Computed properties of In5N2Sb3 (Imm2)

In5N2Sb3 was built from In5As2Sb3 (Imm2; itself made from InSb by substitution) by replacing As by N.

VASP relaxed the cell in r2SCAN, with PBE PAW potentials (N, In_d, Sb), a 520 eV cutoff, Gaussian smearing of 0.1 eV. A copy was also relaxed with PBEsol (GPAW) and the machine-learned potential PET-OMAD-S.

Computing times, on virtual CPUs of a shared Intel Xeon server
Method | k-points | One run
r2SCAN (VASP) | 7×7×7 | not given
PBEsol (GPAW) | 7×7×7 | 23 min on 8 CPUs
HSE06 (VASP) | 4×4×4 | not given
PET-OMAD-S | n/a | under 1 s on 1 CPU
One run is the wall time to compute the 10-atom cell from scratch, at fixed geometry with those k-points, plus any analysis of its bands, orbitals and charges, which differs between methods.

The density of states is a broadened average over interpolated bands, and can be 20% or more from the value at the Fermi level itself.

The crystal is orthorhombic (Imm2). Its primitive cell in JSON:
{"lattice_angstrom": [[-4.1207, 0.0, 0.0], [0.0, 0.0, -5.9515], [2.0603, -10.4796, -2.9758]], "species": ["N", "N", "In", "In", "In", "In", "In", "Sb", "Sb", "Sb"], "fractional": [[0.5901, 0.6669, 0.1803], [0.4099, 0.8472, 0.8197], [0.0991, 0.8343, 0.1981], [0.6725, 0.3659, 0.3449], [0.3275, 0.7108, 0.6551], [0.9009, 0.0324, 0.8019], [0.5, 0.5674, 0.0], [0.2027, 0.0341, 0.4053], [0.7973, 0.4395, 0.5947], [0.0, 0.2516, 0.0]]}

Property | Method and value
Formation energy (eV/atom) | r2SCAN gives 0.027, PBEsol gives 0.135, PET-OMAD-S gives 0.127
Volume per atom (Å³) | r2SCAN gives 25.70, PBEsol gives 25.07, PET-OMAD-S gives 25.20
Bulk modulus (GPa) | PET-OMAD-S gives 61
Density of states at E_F (states/eV per atom) | r2SCAN gives 0.12, PBEsol gives 0.16

It has no band gap in r2SCAN, and the states at the Fermi level are mainly Sb p and In p.

At 0 K, PET-OMAD-S finds a vibration that is very soft or unstable. In r2SCAN it is unstable against its elements.